Relaxed structures: C2H3N

Hydrostatic pressure was applied to C2H3N. The atoms and the lattice relaxed at each pressure.

C2H3N (Cmc21), relaxed in HSE06+D3 (VASP):
{"group": "Cmc2_1", "cell": {"a": 6.005, "b": 5.199, "c": 7.741}, "sites": [["C", "4a", 0, 0.0692, 0.1265], ["C", "4a", 0, 0.2776, 0.0035], ["H", "4a", 0, 0.1145, 0.5584], ["H", "8b", 0.1478, 0.0822, 0.2079], ["N", "4a", 0, 0.4438, 0.9047]]}

C2H3N (Cmc21), relaxed in rVV10 (Quantum ESPRESSO):
{"group": "Cmc2_1", "cell": {"a": 5.808, "b": 5.118, "c": 7.579}, "sites": [["C", "4a", 0, 0.0622, 0.1268], ["C", "4a", 0, 0.2771, 0.0027], ["H", "4a", 0, 0.1252, 0.5549], ["H", "8b", 0.1544, 0.0731, 0.2112], ["N", "4a", 0, 0.4499, 0.902]]}

C2H3N (Cmc21), relaxed in r2SCAN+D3(BJ) (our DFT code):
{"group": "Cmc2_1", "cell": {"a": 5.839, "b": 5.131, "c": 7.613}, "sites": [["C", "4a", 0, 0.0638, 0.1268], ["C", "4a", 0, 0.2763, 0.0031], ["H", "4a", 0, 0.1213, 0.5563], ["H", "8b", 0.152, 0.0757, 0.2096], ["N", "4a", 0, 0.4461, 0.9035]]}

C2H3N (Cmc21), relaxed in PBEsol+D3(BJ) (VASP):
{"group": "Cmc2_1", "cell": {"a": 5.701, "b": 5.048, "c": 7.466}, "sites": [["C", "4a", 0, 0.0581, 0.1268], ["C", "4a", 0, 0.2755, 0.0028], ["H", "4a", 0, 0.1314, 0.5527], ["H", "8b", 0.1576, 0.0684, 0.2126], ["N", "4a", 0, 0.4513, 0.9014]]}

C2H3N (Cmc21), relaxed in r2SCAN+D4 (our DFT code):
{"group": "Cmc2_1", "cell": {"a": 5.87, "b": 5.15, "c": 7.642}, "sites": [["C", "4a", 0, 0.0646, 0.1266], ["C", "4a", 0, 0.2762, 0.0033], ["H", "4a", 0, 0.12, 0.5566], ["H", "8b", 0.1512, 0.0765, 0.2092], ["N", "4a", 0, 0.4453, 0.904]]}

C2H3N (Cmc21), at 1 GPa, relaxed in HSE06+D3 (VASP):
{"group": "Cmc2_1", "cell": {"a": 5.807, "b": 5.088, "c": 7.548}, "sites": [["C", "4a", 0, 0.0637, 0.1273], ["C", "4a", 0, 0.2774, 0.0024], ["H", "4a", 0, 0.1229, 0.5563], ["H", "8b", 0.1528, 0.0764, 0.2106], ["N", "4a", 0, 0.4482, 0.9018]]}

C2H3N (Cmc21), at 1 GPa, relaxed in rVV10 (Quantum ESPRESSO):
{"group": "Cmc2_1", "cell": {"a": 5.669, "b": 5.03, "c": 7.444}, "sites": [["C", "4a", 0, 0.0578, 0.1274], ["C", "4a", 0, 0.2767, 0.0018], ["H", "4a", 0, 0.1323, 0.5536], ["H", "8b", 0.1581, 0.0686, 0.2132], ["N", "4a", 0, 0.453, 0.8997]]}

C2H3N (Cmc21), at 1 GPa, relaxed in r2SCAN+D3(BJ) (our DFT code):
{"group": "Cmc2_1", "cell": {"a": 5.677, "b": 5.029, "c": 7.454}, "sites": [["C", "4a", 0, 0.0591, 0.1274], ["C", "4a", 0, 0.2762, 0.002], ["H", "4a", 0, 0.1292, 0.5548], ["H", "8b", 0.1563, 0.0709, 0.2119], ["N", "4a", 0, 0.4501, 0.9009]]}

C2H3N (Cmc21), at 1 GPa, relaxed in PBEsol+D3(BJ) (VASP):
{"group": "Cmc2_1", "cell": {"a": 5.546, "b": 4.955, "c": 7.317}, "sites": [["C", "4a", 0, 0.0539, 0.1274], ["C", "4a", 0, 0.2754, 0.0018], ["H", "4a", 0, 0.1386, 0.5512], ["H", "8b", 0.1621, 0.0641, 0.2149], ["N", "4a", 0, 0.4552, 0.8988]]}

C2H3N (Cmc21), at 1 GPa, relaxed in r2SCAN+D4 (our DFT code):
{"group": "Cmc2_1", "cell": {"a": 5.699, "b": 5.044, "c": 7.475}, "sites": [["C", "4a", 0, 0.0599, 0.1273], ["C", "4a", 0, 0.2763, 0.0021], ["H", "4a", 0, 0.1279, 0.555], ["H", "8b", 0.1557, 0.0717, 0.2116], ["N", "4a", 0, 0.4497, 0.9012]]}

C2H3N (Cmc21), at 2 GPa, relaxed in HSE06+D3 (VASP):
{"group": "Cmc2_1", "cell": {"a": 5.676, "b": 5.011, "c": 7.42}, "sites": [["C", "4a", 0, 0.06, 0.1277], ["C", "4a", 0, 0.2776, 0.0017], ["H", "4a", 0, 0.1287, 0.5548], ["H", "8b", 0.1563, 0.0724, 0.2124], ["N", "4a", 0, 0.4517, 0.8999]]}

C2H3N (Cmc21), at 2 GPa, relaxed in rVV10 (Quantum ESPRESSO):
{"group": "Cmc2_1", "cell": {"a": 5.57, "b": 4.967, "c": 7.345}, "sites": [["C", "4a", 0, 0.0549, 0.1278], ["C", "4a", 0, 0.2767, 0.0012], ["H", "4a", 0, 0.137, 0.5526], ["H", "8b", 0.1609, 0.0656, 0.2146], ["N", "4a", 0, 0.4556, 0.8981]]}

C2H3N (Cmc21), at 2 GPa, relaxed in r2SCAN+D3(BJ) (our DFT code):
{"group": "Cmc2_1", "cell": {"a": 5.566, "b": 4.957, "c": 7.348}, "sites": [["C", "4a", 0, 0.0561, 0.1278], ["C", "4a", 0, 0.2765, 0.0013], ["H", "4a", 0, 0.1344, 0.5538], ["H", "8b", 0.1594, 0.068, 0.2135], ["N", "4a", 0, 0.4533, 0.899]]}

C2H3N (Cmc21), at 2 GPa, relaxed in PBEsol+D3(BJ) (VASP):
{"group": "Cmc2_1", "cell": {"a": 5.445, "b": 4.892, "c": 7.21}, "sites": [["C", "4a", 0, 0.051, 0.1279], ["C", "4a", 0, 0.2757, 0.0012], ["H", "4a", 0, 0.1434, 0.5498], ["H", "8b", 0.1652, 0.061, 0.2165], ["N", "4a", 0, 0.4582, 0.8971]]}

C2H3N (Cmc21), at 2 GPa, relaxed in r2SCAN+D4 (our DFT code):
{"group": "Cmc2_1", "cell": {"a": 5.585, "b": 4.97, "c": 7.364}, "sites": [["C", "4a", 0, 0.0567, 0.1278], ["C", "4a", 0, 0.2764, 0.0014], ["H", "4a", 0, 0.1334, 0.5539], ["H", "8b", 0.1589, 0.0685, 0.2132], ["N", "4a", 0, 0.4528, 0.8993]]}

C2H3N (Cmc21), at 3 GPa, relaxed in HSE06+D3 (VASP):
{"group": "Cmc2_1", "cell": {"a": 5.577, "b": 4.949, "c": 7.322}, "sites": [["C", "4a", 0, 0.057, 0.1281], ["C", "4a", 0, 0.2777, 0.0012], ["H", "4a", 0, 0.1334, 0.5535], ["H", "8b", 0.1591, 0.0691, 0.2138], ["N", "4a", 0, 0.4546, 0.8985]]}

C2H3N (Cmc21), at 3 GPa, relaxed in rVV10 (Quantum ESPRESSO):
{"group": "Cmc2_1", "cell": {"a": 5.492, "b": 4.917, "c": 7.267}, "sites": [["C", "4a", 0, 0.0525, 0.1281], ["C", "4a", 0, 0.2767, 0.0007], ["H", "4a", 0, 0.141, 0.5517], ["H", "8b", 0.1632, 0.0631, 0.2158], ["N", "4a", 0, 0.4577, 0.8968]]}

C2H3N (Cmc21), at 3 GPa, relaxed in r2SCAN+D3(BJ) (our DFT code):
{"group": "Cmc2_1", "cell": {"a": 5.483, "b": 4.903, "c": 7.26}, "sites": [["C", "4a", 0, 0.0537, 0.1282], ["C", "4a", 0, 0.2766, 0.0007], ["H", "4a", 0, 0.1384, 0.5528], ["H", "8b", 0.1618, 0.0655, 0.2148], ["N", "4a", 0, 0.4557, 0.8976]]}

C2H3N (Cmc21), at 3 GPa, relaxed in PBEsol+D3(BJ) (VASP):
{"group": "Cmc2_1", "cell": {"a": 5.362, "b": 4.839, "c": 7.133}, "sites": [["C", "4a", 0, 0.0484, 0.1282], ["C", "4a", 0, 0.2755, 0.0006], ["H", "4a", 0, 0.1477, 0.5489], ["H", "8b", 0.1677, 0.0585, 0.2177], ["N", "4a", 0, 0.4604, 0.8957]]}

C2H3N (Cmc21), at 3 GPa, relaxed in r2SCAN+D4 (our DFT code):
{"group": "Cmc2_1", "cell": {"a": 5.498, "b": 4.914, "c": 7.276}, "sites": [["C", "4a", 0, 0.0541, 0.1281], ["C", "4a", 0, 0.2765, 0.0008], ["H", "4a", 0, 0.1376, 0.553], ["H", "8b", 0.1614, 0.0659, 0.2145], ["N", "4a", 0, 0.4553, 0.8979]]}
